Relaxed structures: MgAg2

Hydrostatic pressure was applied to MgAg2. The atoms and the lattice relaxed at each pressure.

MgAg2 (Cmcm), at 4 GPa, relaxed in PBEsol (VASP):
{"group": "Cmcm", "cell": {"a": 8.678, "b": 4.862, "c": 4.7}, "sites": [["Ag", "8g", 0.1663, 0.3143, 0.25], ["Mg", "4c", 0, 0.1969, 0.75]]}

MgAg2 (Cmcm), at 8 GPa, relaxed in PBEsol (VASP):
{"group": "Cmcm", "cell": {"a": 8.581, "b": 4.806, "c": 4.645}, "sites": [["Ag", "8g", 0.1659, 0.3145, 0.25], ["Mg", "4c", 0, 0.1955, 0.75]]}

MgAg2 (Cmcm), at 12 GPa, relaxed in PBEsol (VASP):
{"group": "Cmcm", "cell": {"a": 8.507, "b": 4.755, "c": 4.597}, "sites": [["Ag", "8g", 0.1655, 0.3141, 0.25], ["Mg", "4c", 0, 0.1948, 0.75]]}
